Trigonal Ga2B3NSb4 from first principles

Ga2B3NSb4 was built from Ga2B3NP4 (R3m; itself made from BP by substitution) by replacing P by Sb.

VASP relaxed the cell in r2SCAN, with PBE PAW potentials (B, N, Ga_d, Sb), a 520 eV cutoff, Gaussian smearing of 0.1 eV. A copy was also relaxed with PBEsol (VASP) and the machine-learned potential MACE-MPA-0.

Computing times, on virtual CPUs of a shared Intel Xeon server
Method | k-points | One run
r2SCAN (VASP) | 10×10×10 | 5.4 min on 4 CPUs
PBEsol (VASP) | 10×10×10 | 4.3 min on 2 CPUs
r2SCAN-L (VASP) | 10×10×10 | 21 min on 4 CPUs
revTPSS (VASP) | 10×10×10 | 33 min on 4 CPUs
HSE06 (VASP) | 10×10×10 | 3.4 h on 16 CPUs
MACE-MPA-0 | n/a | under 1 s on 1 CPU
One run is the wall time to compute the 10-atom cell from scratch, at fixed geometry with those k-points, plus any analysis of its bands, orbitals and charges, which differs between methods. HSE06 (VASP) takes its exact exchange from every second k-point along each axis.

An atom moved by 1.1 Å as the cell relaxed, so its bonds may not be those that it was built with. The cell's proportions changed by 50% as it relaxed. A machine-learned potential finds that this structure, once disturbed, distorts and gains at least 368 meV per atom. The density of states is a broadened average over interpolated bands, and can be 20% or more from the value at the Fermi level itself.

{"space_group": "R3m (No. 160, hexagonal axes)", "abc_angstrom": [3.29, 3.29, 62.702], "angles": [90, 90, 120], "sites": [["B", "3a", 0, 0, 0.9764], ["B", "3a", 0, 0, 0.224], ["B", "3a", 0, 0, 0.61], ["N", "3a", 0, 0, 0.6339], ["Sb", "3a", 0, 0, 0.0128], ["Sb", "3a", 0, 0, 0.445], ["Sb", "3a", 0, 0, 0.8726], ["Sb", "3a", 0, 0, 0.259], ["Ga", "3a", 0, 0, 0.3988], ["Ga", "3a", 0, 0, 0.8175]]}

At 0 K, MACE-MPA-0 finds it unstable, with imaginary vibration at the zone centre (down to 186i cm⁻¹). In r2SCAN it is unstable against its elements.

Property | r2SCAN | PBEsol | MACE-MPA-0
Formation energy (eV/atom) | 0.583 | 0.524 | 0.484
Volume per atom (Å³) | 19.59 | 18.76 | 18.82
Density of states at E_F (states/eV per atom) | 0.26 | 0.29 | n/a

It has no band gap in r2SCAN, and the states at the Fermi level are mainly Sb p and B p. It has none in HSE06 either.